Relaxed structures: HgSiCSe

One point defect at a time was put into a sheet of strained HgSiCSe: Si vacancy; Se-on-Si antisite; Si-on-Se antisite. The perfect cell has 36 atoms. Its lattice was held, and the atoms relaxed.

A sheet of HgSiCSe, under +1.5% of biaxial strain in its plane, relaxed in PBE (GPAW):
36
Lattice="11.7088 0 0 -5.8544 10.1401 0 0 0 16.3207" pbc="T T F"
Se 0 0 6.522
Se 3.903 0 6.522
Se 7.806 0 6.522
Se -1.951 3.38 6.522
Se 1.951 3.38 6.522
Se 5.854 3.38 6.522
Se -3.903 6.76 6.522
Se 0 6.76 6.522
Se 3.903 6.76 6.522
Si 0 2.253 7.685
Si 3.903 2.253 7.685
Si 7.806 2.253 7.685
Si -1.951 5.633 7.685
Si 1.951 5.633 7.685
Si 5.854 5.633 7.685
Si -3.903 9.013 7.685
Si 0 9.013 7.685
Si 3.903 9.013 7.685
C 0 2.253 9.477
C 3.903 2.253 9.477
C 7.806 2.253 9.477
C -1.951 5.633 9.477
C 1.951 5.633 9.477
C 5.854 5.633 9.477
C -3.903 9.013 9.477
C 0 9.013 9.477
C 3.903 9.013 9.477
Hg 1.951 1.127 9.774
Hg 5.854 1.127 9.774
Hg 9.757 1.127 9.774
Hg 0 4.507 9.774
Hg 3.903 4.507 9.774
Hg 7.806 4.507 9.774
Hg -1.951 7.887 9.774
Hg 1.951 7.887 9.774
Hg 5.854 7.887 9.774

A neutral Si vacancy in a sheet of HgSiCSe, under +1.5% of biaxial strain in its plane, 36-atom cell, relaxed in PBE (GPAW):
35
Lattice="11.7088 0 0 -5.8544 10.1401 0 0 0 16.3207" pbc="T T F"
Se 2.162 3.502 6.43
Se 9.546 3.502 6.43
Se 5.854 9.897 6.43
Se 3.849 0.031 6.48
Se 7.86 0.031 6.48
Se 5.854 3.355 6.524
Se 0 6.698 6.48
Se -3.881 6.773 6.524
Se 3.881 6.773 6.524
Si 3.837 2.336 7.643
Si 7.872 2.336 7.643
Si -1.99 5.535 7.643
Si 1.99 5.535 7.643
Si -4.007 9.03 7.643
Si 0 9.013 7.612
Si 4.007 9.03 7.643
Si 5.854 5.633 7.668
C 3.863 2.232 9.447
C 7.845 2.232 9.447
C -1.913 5.61 9.447
C 1.913 5.61 9.447
C 0 9.013 9.405
C -3.904 9.058 9.447
C 3.904 9.058 9.447
C 5.854 5.633 9.469
Hg 5.854 1.153 9.713
Hg -1.974 7.874 9.713
Hg 1.974 7.874 9.713
Hg 3.896 4.503 9.77
Hg 7.813 4.503 9.77
Hg 5.854 7.895 9.77
Hg 1.844 1.189 9.878
Hg 9.865 1.189 9.878
Hg 0 4.382 9.878
C 0 2.253 10.352

A neutral Se-on-Si antisite in a sheet of HgSiCSe, under +1.5% of biaxial strain in its plane, 36-atom cell, relaxed in PBE (GPAW):
36
Lattice="11.7088 0 0 -5.8544 10.1401 0 0 0 16.3207" pbc="T T F"
Se 2.422 3.652 6.325
Se 9.287 3.652 6.325
Se 5.854 9.597 6.325
Se 3.881 0.013 6.53
Se 7.828 0.013 6.53
Se 0 6.734 6.53
Se 5.854 3.269 6.558
Se -3.807 6.816 6.558
Se 3.807 6.816 6.558
Si 0 9.013 7.644
Si 3.917 2.346 7.658
Si 7.792 2.346 7.658
Si -2.038 5.599 7.658
Si 2.038 5.599 7.658
Si 5.854 5.633 7.721
Si -3.976 8.955 7.658
Si 3.976 8.955 7.658
Se 0 2.253 7.854
C 0 9.013 9.431
C 3.932 2.324 9.464
C 7.777 2.324 9.464
C -2.027 5.623 9.464
C 2.027 5.623 9.464
C 5.854 5.633 9.508
C -3.95 8.953 9.464
C 3.95 8.953 9.464
C 0 2.253 9.565
Hg 5.854 1.128 9.749
Hg -1.952 7.886 9.749
Hg 1.952 7.886 9.749
Hg 2.428 0.852 9.866
Hg 9.281 0.852 9.866
Hg 3.929 4.522 9.859
Hg 7.78 4.522 9.859
Hg 0 5.057 9.866
Hg 5.854 7.857 9.859

A neutral Si-on-Se antisite in a sheet of HgSiCSe, under +1.5% of biaxial strain in its plane, 36-atom cell, relaxed in PBE (GPAW):
36
Lattice="11.7088 0 0 -5.8544 10.1401 0 0 0 16.3207" pbc="T T F"
Si 0 0 6.287
Se 3.933 0.044 6.525
Se 7.776 0.044 6.525
Se 2.005 3.384 6.525
Se 5.854 3.38 6.549
Se 9.704 3.384 6.525
Se 3.926 6.712 6.525
Se 7.783 6.712 6.525
Se 0 6.76 6.505
Si 0 2.019 7.699
Si 3.898 2.25 7.708
Si 7.811 2.25 7.708
Si -1.993 5.609 7.664
Si 1.993 5.609 7.664
Si 5.854 5.64 7.708
Si -4.106 9.131 7.699
Si 0 9.062 7.664
Si 4.106 9.131 7.699
C 0 2.292 9.483
C 3.906 2.255 9.504
C 7.803 2.255 9.504
C -1.951 5.634 9.458
C 1.951 5.634 9.458
C 5.854 5.63 9.504
C -3.87 8.994 9.483
C 0 9.012 9.458
C 3.87 8.994 9.483
Hg 1.951 1.126 9.798
Hg 5.854 1.125 9.799
Hg 9.758 1.126 9.798
Hg 0 4.502 9.762
Hg 3.901 4.508 9.799
Hg 7.808 4.508 9.799
Hg -1.955 7.889 9.762
Hg 1.956 7.889 9.762
Hg 5.854 7.887 9.798
